Relaxed structures: Hf3S5Te

In a sheet of Hf3S5Te, every Hf atom was replaced by Ti, Zr or Mo. Each began in the structure of Hf3S5Te, and the atoms and the in-plane lattice relaxed within its symmetry.

A sheet of Ti3S5Te, relaxed in PBE (VASP):
9
Lattice="-5.9923 0 0 2.9961 -5.1894 0 0 0 16.193" pbc="T T F"
S 2.019 -3.498 6.472
S -0.977 -1.692 6.472
S -4.039 0 6.472
Ti -1.966 -3.406 7.826
Ti 1.03 -1.784 7.826
Ti -2.06 0 7.826
S 0 -3.46 9.272
S -2.996 -1.73 9.272
Te 0 0 9.73

A sheet of Zr3S5Te, relaxed in PBE (VASP):
9
Lattice="-6.4661 0 0 3.2331 -5.5998 0 0 0 16.3409" pbc="T T F"
S 2.179 -3.774 6.505
S -1.054 -1.826 6.505
S -4.358 0 6.505
Zr -2.131 -3.69 7.902
Zr 1.102 -1.909 7.902
Zr -2.205 0 7.902
S 0 -3.733 9.344
S -3.233 -1.867 9.344
Te 0 0 9.844

A sheet of Mo3S5Te, unstable to distortion according to a learned potential, relaxed in PBE (VASP):
9
Lattice="-5.729 0 0 2.8645 -4.9615 0 0 0 16.2509" pbc="T T F"
S 1.979 -3.427 6.362
S -0.886 -1.535 6.362
S -3.957 0 6.362
Mo -1.734 -3.003 7.897
Mo 1.131 -1.959 7.897
Mo -2.262 0 7.897
S 0 -3.308 9.512
S -2.865 -1.654 9.512
Te 0 0 9.59

A sheet of Mo3S5Te, held on the lattice of Hf3S5Te, relaxed in PBE (VASP):
9
Lattice="-6.4008 0 0 3.2004 -5.5432 0 0 0 16.3117" pbc="T T F"
S 2.192 -3.796 6.576
S -1.009 -1.747 6.576
S -4.383 0 6.576
Mo -1.931 -3.344 7.954
Mo 1.27 -2.199 7.954
Mo -2.539 0 7.954
S 0 -3.695 9.407
S -3.2 -1.848 9.407
Te 0 0 9.388
